Relaxed structures: CaF2

Biaxial strain was applied to CaF2 in the (001) plane. Positive strain is tensile. The atoms and the rest of the lattice relaxed, so that the only stress is the imposed one.

CaF2 (Fm-3m), -0.5% biaxial strain in the (001) plane, relaxed in PBE (GPAW):
{"group": "I4/mmm", "cell": {"a": 3.88, "c": 5.529}, "sites": [["Ca", "2a", 0, 0, 0], ["F", "4d", 0, 0.5, 0.25]]}

CaF2 (Fm-3m), +0.5% biaxial strain in the (001) plane, relaxed in PBE (GPAW):
{"group": "I4/mmm", "cell": {"a": 3.919, "c": 5.5}, "sites": [["Ca", "2a", 0, 0, 0], ["F", "4d", 0, 0.5, 0.25]]}

CaF2 (Fm-3m), +1% biaxial strain in the (001) plane, other dimensions held, relaxed in PBE (GPAW):
{"group": "I4/mmm", "cell": {"a": 3.938, "c": 5.514}, "sites": [["Ca", "2a", 0, 0, 0], ["F", "4d", 0, 0.5, 0.25]]}
